Crystal record: Ga2Te2ClI (P2/m)

The starting structure is that of GaTeCl (Pnnm), with half of the Cl replaced by I in one ordered arrangement.

The geometry is from PBE+D3(BJ) (GPAW, 450 eV cutoff) under symmetry constraints. Single-point runs followed with the hybrid HSE06@PBE (GPAW). Values from the machine-learned potential PET-MAD-S 1.6+D3(BJ) follow a separate relaxation.

Computing times, on virtual CPUs of a shared server
Method | k-points | One run
PBE+D3(BJ) (GPAW) | 4×6×2 | 2.3 min on 2 CPUs
HSE06@PBE (GPAW) | 2×3×1 | 50 s on 2 CPUs
PET-MAD-S 1.6+D3(BJ) | n/a | under 1 s on 1 CPU
One run is the wall time to compute the 12-atom cell from scratch, at fixed geometry with those k-points, plus any analysis of its bands, orbitals and charges, which differs between methods.

Spin-orbit coupling is left out of the properties listed below, though the crystal holds I and Te. The formation energy's elemental references include the I2 molecule.

The crystal is monoclinic (P2/m). Its primitive cell in extended XYZ format, in Å:
12
Lattice="5.9686 0 0.0086 0 4.1178 0 0.022 0 15.2271" pbc="T T T"
Cl 4.426 0 8.649
Cl 1.565 0 6.587
Ga 3.031 2.059 3.228
Ga 5.961 0 10.277
Ga 0.03 0 4.959
Ga 2.96 2.059 12.008
Te 1.6 2.059 9.734
Te 4.577 0 12.532
Te 1.413 0 2.704
Te 4.39 2.059 5.502
I 1.384 2.059 14.047
I 4.607 2.059 1.189

Property | Method and value
Band gap (eV) | PBE+D3(BJ) gives 1.49, HSE06@PBE gives 2.30
Formation energy (eV/atom) | PBE+D3(BJ) gives −0.648, PET-MAD-S 1.6+D3(BJ) gives −0.753
Volume per atom (Å³) | PBE+D3(BJ) gives 31.19, PET-MAD-S 1.6+D3(BJ) gives 31.90
Bulk modulus (GPa) | PET-MAD-S 1.6+D3(BJ) gives 19
Harmonic-mean hole mass (m_e) | PBE+D3(BJ) gives 0.69

In PBE+D3(BJ) the gap is nearly direct; the valence edge is mainly I p; the conduction edge is mainly Ga s and Te p.

At 0 K, PBE+D3(BJ) finds a vibration that is very soft or unstable.